Relaxed structures: V3Mo2Cr4

Shear strain was applied to V3Mo2Cr4 between [1-100] and [11-20]. The strain is the decrease of the right angle between them, in hundredths of a radian. Indices refer to the conventional cell of the ordered crystal (P-3m1). Only the atoms relaxed in the strained cells.

V3Mo2Cr4 (P-3m1), relaxed in PBEsol (GPAW):
{"group": "P-3m1", "cell": {"a": 4.152, "c": 7.641}, "sites": [["Cr", "2c", 0, 0, 0.3382], ["Cr", "2d", "1/3", "2/3", 0.1114], ["Mo", "2d", "1/3", "2/3", 0.7802], ["V", "1a", 0, 0, 0], ["V", "2d", "1/3", "2/3", 0.44]]}

V3Mo2Cr4 (P-3m1), +1.5% shear strain between [1-100] and [11-20], relaxed in r2SCAN (VASP):
{"group": "P-1", "cell": {"a": 4.144, "b": 4.171, "c": 7.688, "alpha": 90.0, "beta": 90.0, "gamma": 119.35}, "sites": [["Cr", "2i", 0, 0.9997, 0.6607], ["Cr", "2i", 0.3333, 0.6673, 0.8886], ["Mo", "2i", 0.3333, 0.6667, 0.2196], ["V", "1a", 0, 0, 0], ["V", "2i", 0.3334, 0.6672, 0.5612]]}

V3Mo2Cr4 (P-3m1), +1.5% shear strain between [1-100] and [11-20], relaxed in PBEsol (GPAW):
{"group": "P-1", "cell": {"a": 4.125, "b": 4.152, "c": 7.641, "alpha": 90.0, "beta": 90.0, "gamma": 119.35}, "sites": [["Cr", "2i", 0, 0.9997, 0.6618], ["Cr", "2i", 0.3333, 0.6672, 0.8886], ["Mo", "2i", 0.3333, 0.6667, 0.2198], ["V", "1a", 0, 0, 0], ["V", "2i", 0.3333, 0.6671, 0.56]]}

V3Mo2Cr4 (P-3m1), +3% shear strain between [1-100] and [11-20], relaxed in r2SCAN (VASP):
{"group": "P-1", "cell": {"a": 4.117, "b": 4.171, "c": 7.688, "alpha": 90.0, "beta": 90.0, "gamma": 118.71}, "sites": [["Cr", "2i", 0, 0.9995, 0.6607], ["Cr", "2i", 0.3333, 0.6679, 0.8886], ["Mo", "2i", 0.3333, 0.6667, 0.2196], ["V", "1a", 0, 0, 0], ["V", "2i", 0.3334, 0.6678, 0.5612]]}

V3Mo2Cr4 (P-3m1), +3% shear strain between [1-100] and [11-20], relaxed in PBEsol (GPAW):
{"group": "P-1", "cell": {"a": 4.098, "b": 4.153, "c": 7.641, "alpha": 90.0, "beta": 90.0, "gamma": 118.71}, "sites": [["Cr", "2i", 0, 0.9994, 0.6618], ["Cr", "2i", 0.3333, 0.6678, 0.8886], ["Mo", "2i", 0.3333, 0.6667, 0.2199], ["V", "1a", 0, 0, 0], ["V", "2i", 0.3334, 0.6676, 0.56]]}

V3Mo2Cr4 (P-3m1), +4.5% shear strain between [1-100] and [11-20], relaxed in r2SCAN (VASP):
{"group": "P-1", "cell": {"a": 4.09, "b": 4.172, "c": 7.688, "alpha": 90.0, "beta": 90.0, "gamma": 118.05}, "sites": [["Cr", "2i", 0, 0.9991, 0.6606], ["Cr", "2i", 0.3333, 0.6685, 0.8887], ["Mo", "2i", 0.3333, 0.6666, 0.2196], ["V", "1a", 0, 0, 0], ["V", "2i", 0.3334, 0.6683, 0.5611]]}

V3Mo2Cr4 (P-3m1), +4.5% shear strain between [1-100] and [11-20], relaxed in PBEsol (GPAW):
{"group": "P-1", "cell": {"a": 4.071, "b": 4.153, "c": 7.641, "alpha": 90.0, "beta": 90.0, "gamma": 118.05}, "sites": [["Cr", "2i", 0, 0.9991, 0.6617], ["Cr", "2i", 0.3333, 0.6684, 0.8887], ["Mo", "2i", 0.3333, 0.6667, 0.2199], ["V", "1a", 0, 0, 0], ["V", "2i", 0.3334, 0.6681, 0.56]]}
